Relaxed structures: CdTe

Films of CdTe with (110) faces were cut to different thicknesses. Each has the bulk's composition, and bare surfaces. The in-plane lattice was held at the bulk's, and all atoms relaxed.

The (110) surface of CdTe (F-43m), 4.6 Å film, relaxed in PBEsol (Quantum ESPRESSO):
4
Lattice="6.5018 0 0 0 4.5974 0 0 0 15.2874" pbc="T T F"
Te 5.116 0 6.23
Cd 6.262 2.299 7.295
Cd 3.012 0 7.992
Te 1.865 2.299 9.057

The (110) surface of CdTe (F-43m), 6.9 Å film, relaxed in PBEsol (Quantum ESPRESSO):
6
Lattice="6.5018 0 0 0 4.5974 0 0 0 17.5747" pbc="T T F"
Te 4.872 0 6.297
Cd 6.236 2.299 6.999
Cd 3.556 0 8.787
Te 1.862 2.299 8.787
Cd 6.236 2.299 10.575
Te 4.872 0 11.278

The (110) surface of CdTe (F-43m), 9.1 Å film, relaxed in PBEsol (Quantum ESPRESSO):
8
Lattice="6.5018 0 0 0 4.5974 0 0 0 19.8621" pbc="T T F"
Te 4.899 0 6.234
Cd 6.167 2.299 7.122
Cd 3.41 0 8.587
Te 1.779 2.299 8.904
Te 5.03 0 10.958
Cd 0.159 2.299 11.275
Cd 2.916 0 12.74
Te 1.648 2.299 13.628

The (110) surface of CdTe (F-43m), 11.4 Å film, relaxed in PBEsol (Quantum ESPRESSO):
10
Lattice="6.5018 0 0 0 4.5974 0 0 0 22.1495" pbc="T T F"
Te 4.829 0 6.265
Cd 6.136 2.299 7.063
Cd 3.419 0 8.681
Te 1.774 2.299 8.807
Te 4.96 0 11.075
Cd 0.109 2.299 11.075
Te 1.774 2.299 13.342
Cd 3.419 0 13.469
Cd 6.136 2.299 15.086
Te 4.829 0 15.884
